Relaxed structures: ThCu2P2

In ThCu2P2, every P atom was replaced by As or Sb. Each began in the structure of ThCu2P2, and the atoms and the lattice relaxed within its symmetry.

ThCu2P2 (P-3m1), relaxed in r2SCAN (VASP):
{"group": "P-3m1", "cell": {"a": 4.009, "c": 6.487}, "sites": [["Cu", "2d", "1/3", "2/3", 0.3643], ["P", "2d", "1/3", "2/3", 0.7316], ["Th", "1a", 0, 0, 0]]}

ThCu2P2 (P-3m1), relaxed in PBEsol (VASP):
{"group": "P-3m1", "cell": {"a": 3.968, "c": 6.425}, "sites": [["Cu", "2d", "1/3", "2/3", 0.3607], ["P", "2d", "1/3", "2/3", 0.7296], ["Th", "1a", 0, 0, 0]]}

ThCu2P2 (P-3m1), relaxed in TM (VASP):
{"group": "P-3m1", "cell": {"a": 3.967, "c": 6.426}, "sites": [["Cu", "2d", "1/3", "2/3", 0.362], ["P", "2d", "1/3", "2/3", 0.7298], ["Th", "1a", 0, 0, 0]]}

ThCu2As2 (P-3m1), relaxed in PBEsol (VASP):
{"group": "P-3m1", "cell": {"a": 4.117, "c": 6.56}, "sites": [["As", "2d", "1/3", "2/3", 0.7309], ["Cu", "2d", "1/3", "2/3", 0.3498], ["Th", "1a", 0, 0, 0]]}

ThCu2As2 (P-3m1), relaxed in TM (VASP):
{"group": "P-3m1", "cell": {"a": 4.116, "c": 6.548}, "sites": [["As", "2d", "1/3", "2/3", 0.7307], ["Cu", "2d", "1/3", "2/3", 0.3509], ["Th", "1a", 0, 0, 0]]}

ThCu2Sb2 (P-3m1), relaxed in PBEsol (VASP):
{"group": "P-3m1", "cell": {"a": 4.385, "c": 6.814}, "sites": [["Cu", "2d", "1/3", "2/3", 0.2993], ["Sb", "2d", "1/3", "2/3", 0.7111], ["Th", "1a", 0, 0, 0]]}

ThCu2Sb2 (P-3m1), relaxed in TM (VASP):
{"group": "P-3m1", "cell": {"a": 4.379, "c": 6.792}, "sites": [["Cu", "2d", "1/3", "2/3", 0.2998], ["Sb", "2d", "1/3", "2/3", 0.7088], ["Th", "1a", 0, 0, 0]]}

ThCu2As2 (P-3m1), held on the lattice of ThCu2P2, relaxed in r2SCAN (VASP):
{"group": "P-3m1", "cell": {"a": 4.01, "c": 6.487}, "sites": [["As", "2d", "1/3", "2/3", 0.7302], ["Cu", "2d", "1/3", "2/3", 0.3569], ["Th", "1a", 0, 0, 0]]}

ThCu2As2 (P-3m1), held on the lattice of ThCu2P2, relaxed in PBEsol (VASP):
{"group": "P-3m1", "cell": {"a": 3.968, "c": 6.425}, "sites": [["As", "2d", "1/3", "2/3", 0.7281], ["Cu", "2d", "1/3", "2/3", 0.3531], ["Th", "1a", 0, 0, 0]]}

ThCu2As2 (P-3m1), held on the lattice of ThCu2P2, relaxed in TM (VASP):
{"group": "P-3m1", "cell": {"a": 3.966, "c": 6.428}, "sites": [["As", "2d", "1/3", "2/3", 0.7282], ["Cu", "2d", "1/3", "2/3", 0.3551], ["Th", "1a", 0, 0, 0]]}
